Relaxed structures: Hg2Zn4Se3Te3

In Hg2Zn4Se3Te3, one Te atom in 9 (site 2 of 3) was replaced by Sb, I or Bi. All runs used one cell of 36 atoms, in which the atoms and the lattice relaxed.

Sb substituting for Te (site 2 of 3) in Hg2Zn4Se3Te3 (P3m1), 1 in 9, relaxed in PBEsol:
{"group": "P31m", "cell": {"a": 7.289, "c": 21.128}, "sites": [["Hg", "1a", 0, 0, 0.1804], ["Hg", "1a", 0, 0, 0.5013], ["Hg", "2b", "1/3", "2/3", 0.1641], ["Hg", "2b", "1/3", "2/3", 0.5077], ["Sb", "1a", 0, 0, 0.3052], ["Se", "1a", 0, 0, 0.9468], ["Se", "2b", "1/3", "2/3", 0.9472], ["Se", "3c", 0, 0.6613, 0.4567], ["Se", "3c", 0, 0.6671, 0.7973], ["Te", "1a", 0, 0, 0.6347], ["Te", "2b", "1/3", "2/3", 0.2949], ["Te", "2b", "1/3", "2/3", 0.6385], ["Te", "3c", 0, 0.6794, 0.1049], ["Zn", "1a", 0, 0, 0.8309], ["Zn", "2b", "1/3", "2/3", 0.8308], ["Zn", "3c", 0, 0.6649, 0.3412], ["Zn", "3c", 0, 0.6665, 0.9799], ["Zn", "3c", 0, 0.6697, 0.6814]]}

I substituting for Te (site 2 of 3) in Hg2Zn4Se3Te3 (P3m1), 1 in 9, relaxed in PBEsol:
{"group": "P31m", "cell": {"a": 7.359, "c": 21.273}, "sites": [["Hg", "1a", 0, 0, 0.1189], ["Hg", "1a", 0, 0, 0.5107], ["Hg", "2b", "1/3", "2/3", 0.1718], ["Hg", "2b", "1/3", "2/3", 0.5092], ["I", "1a", 0, 0, 0.2955], ["Se", "1a", 0, 0, 0.9486], ["Se", "2b", "1/3", "2/3", 0.9453], ["Se", "3c", 0, 0.6674, 0.7984], ["Se", "3c", 0, 0.6682, 0.4609], ["Te", "1a", 0, 0, 0.6412], ["Te", "2b", "1/3", "2/3", 0.3012], ["Te", "2b", "1/3", "2/3", 0.6403], ["Te", "3c", 0, 0.6387, 0.1022], ["Zn", "1a", 0, 0, 0.8316], ["Zn", "2b", "1/3", "2/3", 0.8295], ["Zn", "3c", 0, 0.657, 0.349], ["Zn", "3c", 0, 0.662, 0.9758], ["Zn", "3c", 0, 0.6664, 0.6834]]}

Bi substituting for Te (site 2 of 3) in Hg2Zn4Se3Te3 (P3m1), 1 in 9, relaxed in PBEsol:
{"group": "P31m", "cell": {"a": 7.303, "c": 21.164}, "sites": [["Bi", "1a", 0, 0, 0.3096], ["Hg", "1a", 0, 0, 0.1815], ["Hg", "1a", 0, 0, 0.5001], ["Hg", "2b", "1/3", "2/3", 0.1607], ["Hg", "2b", "1/3", "2/3", 0.5093], ["Se", "1a", 0, 0, 0.9465], ["Se", "2b", "1/3", "2/3", 0.9468], ["Se", "3c", 0, 0.6588, 0.4575], ["Se", "3c", 0, 0.6675, 0.7973], ["Te", "1a", 0, 0, 0.634], ["Te", "2b", "1/3", "2/3", 0.2926], ["Te", "2b", "1/3", "2/3", 0.6397], ["Te", "3c", 0, 0.6825, 0.1041], ["Zn", "1a", 0, 0, 0.8309], ["Zn", "2b", "1/3", "2/3", 0.8307], ["Zn", "3c", 0, 0.6516, 0.3425], ["Zn", "3c", 0, 0.6664, 0.9794], ["Zn", "3c", 0, 0.671, 0.6817]]}
